Relaxed structures: Ag

The outermost plane of Ag on both faces of a (0001) film of Ag was replaced by Al, Cu or Au. The film has 5 atoms in its cell. They relaxed, at the in-plane lattice that an earlier step gave it.

A (0001) film of Ag, about 12 Å thick, relaxed in PBEsol (VASP):
5
Lattice="2.8685 0 0 -1.4343 2.4842 0 0 0 22.3706" pbc="T T F"
Ag 1.434 0.828 6.528
Ag 0 1.656 8.858
Ag 1.434 0.828 11.185
Ag 0 1.656 13.513
Ag 1.434 0.828 15.843

A (0001) film of Ag, about 12 Å thick, with Al for the outermost Ag, relaxed in PBEsol (VASP):
5
Lattice="2.8685 0 0 -1.4343 2.4842 0 0 0 22.3164" pbc="T T F"
Al 1.434 0.828 6.514
Ag 0 1.656 8.775
Ag 1.434 0.828 11.158
Ag 0 1.656 13.542
Al 1.434 0.828 15.802

A (0001) film of Ag, about 12 Å thick, with Cu for the outermost Ag, relaxed in PBEsol (VASP):
5
Lattice="2.8685 0 0 -1.4343 2.4842 0 0 0 22.3164" pbc="T T F"
Cu 1.434 0.828 6.767
Ag 0 1.656 8.819
Ag 1.434 0.828 11.158
Ag 0 1.656 13.498
Cu 1.434 0.828 15.549

A (0001) film of Ag, about 12 Å thick, with Au for the outermost Ag, relaxed in PBEsol (VASP):
5
Lattice="2.8685 0 0 -1.4343 2.4842 0 0 0 22.3164" pbc="T T F"
Au 1.434 0.828 6.475
Ag 0 1.656 8.839
Ag 1.434 0.828 11.158
Ag 0 1.656 13.478
Au 1.434 0.828 15.841
